Computed properties of ZrW2VC4 (C2/m)

This crystal was derived from TiW2TaC4 (C2/m; itself made from TaC by substitution) by replacing Ti by Zr, then replacing Ta by V.

r2SCAN: meta-GGA DFT (VASP), gave the structure
PBEsol: plane-wave DFT (VASP), relaxed for itself
RPA@r2SCAN: random-phase approximation (VASP), at the r2SCAN geometry

Computing times, on virtual CPUs of a shared AMD EPYC server
Method | k-points | One run
r2SCAN (VASP) | 12×12×7 | not given
PBEsol (VASP) | 12×12×7 | not given
RPA@r2SCAN (VASP) | n/a | not given
PBEsol+DMFT (w2dynamics) | 12×12×6 | 11 min on 8 CPUs
One run is the wall time to compute the 8-atom cell from scratch, at fixed geometry with those k-points, plus any analysis of its bands, orbitals and charges, which differs between methods. The RPA's time for a cell covers about twenty starts of its program, on the primitive cell and several k-meshes, which count as one run. DMFT's k-points and times are for primitive cells, which can have fewer atoms, and one run covers its bands and all the iterations of its loop.

The formation energy's elemental references include diamond-cubic C. The RPA's numerical error is about 5 meV per atom in a crystal with a clear gap and 15 in one without, or at times three times that, so it doesn't resolve smaller differences. The density of states is a broadened average over interpolated bands, and can be 20% or more from the value at the Fermi level itself.

The crystal is monoclinic (C2/m). Its primitive cell in POSCAR format:
ZrW2VC4
1.0
5.1512 -1.5449 0.0315
5.1512 1.5449 0.0315
-0.9041 0 5.3778
C Zr V W
4 1 1 2
Direct
0.1343 0.1343 0.3648
0.8657 0.8657 0.6352
0.62 0.62 0.8843
0.38 0.38 0.1157
0.5 0.5 0.5
0 0 0
0.7477 0.7477 0.2243
0.2523 0.2523 0.7757

Property | Method and value
Formation energy (eV/atom) | r2SCAN gives −0.340, PBEsol gives −0.310, RPA@r2SCAN gives −0.317
Volume per atom (Å³) | r2SCAN gives 10.71, PBEsol gives 10.49
Density of states at E_F (states/eV per atom) | r2SCAN gives 0.37, PBEsol gives 0.39

It has no band gap in r2SCAN, and the states at the Fermi level are mainly V d and W d. Dynamical mean-field theory (PBEsol+DMFT in w2dynamics; U = 4.9 eV and J = 0.64 eV on V d) describes the paramagnet at 600 K. Such results depend on U and J. The paramagnet is a Fermi liquid. It has a mass enhancement of 1.1 and no large unscreened d moment.

At 0 K, the machine-learned potential MACE-MPA-0 finds no imaginary vibration in a supercell of 64 atoms.